La2Ag4AlCdIn2 (P4mm)

This crystal was derived from LaAg2Al2 (I4/mmm) by making a 2 + 2 superlattice of Al and In (001) planes (on the ordered crystal's own axes), then replacing 50% of the Al by Cd in an ordered pattern.

Method
VASP relaxed the cell in r2SCAN, with PBE PAW potentials (Al, Ag, Cd, In_d, La), a 450 eV cutoff, Gaussian smearing of 0.1 eV. That geometry also served for the hybrid HSE06 (VASP). A copy was also relaxed with PBEsol (GPAW) and the machine-learned potential MACE-MPA-0.

Computing times, on virtual CPUs of a shared Intel Xeon server
Method | k-points | One run
r2SCAN (VASP) | 7×7×3 | not given
r2SCAN (GPAW) | 7×7×3 | 10 min on 8 CPUs
PBEsol (GPAW) | 7×7×3 | 3.2 min on 2 CPUs
revTPSS (VASP) | 7×7×3 | not given
HSE06 (VASP) | 8×8×4 | not given
MACE-MPA-0 | n/a | under 1 s on 1 CPU
One run is the wall time to compute the 10-atom cell from scratch, at fixed geometry with those k-points, plus any analysis of its bands, orbitals and charges, which differs between methods. HSE06 (VASP) takes its exact exchange from every second k-point along each axis.

A machine-learned potential finds that this structure, once disturbed, distorts and gains at least 22 meV per atom. HSE06 tends to make a metal's bands too wide and its moments too large, so a GGA is often nearer to measurement. The density of states is a broadened average over interpolated bands, and can be 20% or more from the value at the Fermi level itself.

Structure
data_La2Ag4AlCdIn2
_symmetry_space_group_name_H-M 'P4mm'
_symmetry_Int_Tables_number 99
_cell_length_a 4.63
_cell_length_b 4.63
_cell_length_c 11.103
_cell_angle_alpha 90
_cell_angle_beta 90
_cell_angle_gamma 90
loop_
_atom_site_label
_atom_site_fract_x
_atom_site_fract_y
_atom_site_fract_z
In1 0 0 0.3724
Cd1 0.5 0.5 0.8926
Al1 0.5 0.5 0.1305
In2 0 0 0.6211
Ag1 0 0.5 0.237
Ag2 0 0.5 0.7539
La1 0 0 0.0094
La2 0.5 0.5 0.4923

Stability
At 0 K, MACE-MPA-0 finds no imaginary vibration in a supercell of 40 atoms.

Properties
Property | Method and value
Formation energy (eV/atom) | r2SCAN gives −0.327, PBEsol gives −0.290, MACE-MPA-0 gives −0.282
Volume per atom (Å³) | r2SCAN gives 23.80, PBEsol gives 22.93, MACE-MPA-0 gives 24.38
Bulk modulus (GPa) | MACE-MPA-0 gives 60
Density of states within 0.4 eV of E_F (states/eV per atom) | r2SCAN gives 0.63, HSE06 gives 0.53, PBEsol gives 0.66

It has no band gap in r2SCAN. It has none in HSE06 either.